Computed properties of Cs5CuSb2 (R-3m)

The starting structure is a calculated one from the Open Quantum Materials Database.

Structure relaxed by HSE06 in the program VASP. Relaxed separately: r2SCAN (VASP) and the machine-learned potential SevenNet-0.

Computing times, on virtual CPUs of a shared Intel Xeon server
Method | k-points | One run
HSE06 (VASP) | 3×3×3 | 5.8 min on 16 CPUs
r2SCAN (VASP) | 5×5×5 | 4.7 min on 6 CPUs
TPSS (VASP) | 5×5×5 | 11 min on 2 CPUs
MN12-L (VASP) | 5×5×5 | 25 min on 6 CPUs
revM06 (VASP) | 3×3×3 | 3.5 min on 16 CPUs
SevenNet-0 | n/a | under 1 s on 1 CPU
One run is the wall time to compute the 8-atom cell from scratch, at fixed geometry with those k-points, plus any analysis of its bands, orbitals and charges, which differs between methods. Semilocal runs correct the energies, forces and stresses of HSE06 (VASP) for a coarse k-mesh, and a single run's time leaves them out.

Spin-orbit coupling is left out of the properties listed below, though the crystal holds Sb. The HSE06 k-mesh is coarse, which can put its gap about 0.05 eV off.

The crystal is trigonal (R-3m). Its primitive cell in JSON:
{"lattice_angstrom": [[-6.5036, 0.0, 0.0], [3.2518, -5.6323, 0.0], [3.2518, 1.8774, 9.9431]], "species": ["Cu", "Sb", "Sb", "Cs", "Cs", "Cs", "Cs", "Cs"], "fractional": [[0.0, 0.5, 0.5], [0.8311, 0.4155, 0.2466], [0.1689, 0.5845, 0.7534], [0.0, 0.0, 0.0], [0.279, 0.1395, 0.4185], [0.721, 0.8605, 0.5815], [0.5681, 0.284, 0.8521], [0.4319, 0.716, 0.1479]]}

Method | Band gap (eV) | Formation energy (eV/atom) | Volume per atom (Å³) | Bulk modulus (GPa)
HSE06 | 1.39 | −0.413 | 45.53 | n/a
r2SCAN | 1.30 | −0.491 | 44.91 | n/a
SevenNet-0 | n/a | −0.326 | 46.74 | 16

In HSE06 the gap is indirect; the conduction edge is mainly Sb s and Cs s. revM06 typically makes a semiconductor's gap 1.3 eV too wide. The hybrid revM06 in the program VASP disagrees on the band gap, giving 2.51 eV. LDA in the program Quantum ESPRESSO disagrees on the band gap, giving 0.56 eV.

At 0 K, SevenNet-0 finds no imaginary vibration in a supercell of 32 atoms.